Computed properties of AlInGaBSb3As (Pm)

AlInGaBSb3As was derived from In2GaBAs4 (Pmm2; itself made from GaAs by substitution) by replacing 50% of the In by Al in an ordered pattern, then replacing 75% of the As by Sb in an ordered pattern.

Method
Structure relaxed by r2SCAN in our DFT code. Relaxed separately: PBEsol (our DFT code) and the machine-learned potential PET-MAD-S 1.6.

Computing times, on virtual CPUs of a shared AMD EPYC server
Method | k-points | One run
r2SCAN (our DFT code) | 10×5×7 | 3.2 min on 1 CPU
PBEsol (our DFT code) | 10×5×7 | 2.1 min on 1 CPU
LAK (VASP) | 10×5×7 | not given
TASK (VASP) | 10×5×7 | not given
HSE06 (our DFT code) | 10×5×7 | 1.7 min on 8 CPUs
PET-MAD-S 1.6 | n/a | under 1 s on 1 CPU
One run is the wall time to compute the 8-atom cell from scratch, at fixed geometry with those k-points, plus any analysis of its bands, orbitals and charges, which differs between methods.

The density of states is a broadened average over interpolated bands, and can be 20% or more from the value at the Fermi level itself.

Structure
The crystal is monoclinic (Pm). Its primitive cell in fractional coordinates:
a, b, c = 4.153, 8.391, 5.969 Å; α, β, γ = 90.26°, 90°, 90°
B 0 0.9933 0.9919
Ga 0 0.5062 0.0018
As 0.5 0.9873 0.8063
Sb 0 0.7806 0.236
Sb 0.5 0.5106 0.7356
Sb 0 0.2219 0.204
Al 0.5 0.7811 0.5118
In 0.5 0.2189 0.5125

Properties
Property | r2SCAN | PBEsol | PET-MAD-S 1.6
Formation energy (eV/atom) | 0.008 | 0.116 | 0.004
Volume per atom (Å³) | 26.00 | 25.54 | 25.83
Bulk modulus (GPa) | n/a | n/a | 57
Density of states within 0.4 eV of E_F (states/eV per atom) | 0.08 | 0.11 | n/a

It has no band gap in r2SCAN. It has none in HSE06 either.

Stability
At 0 K, r2SCAN finds no imaginary vibration at the zone centre. Its r2SCAN energy of mixing from AlInGaBAs4 and AlInGaBSb4 in the Pm structure is +54 meV/atom.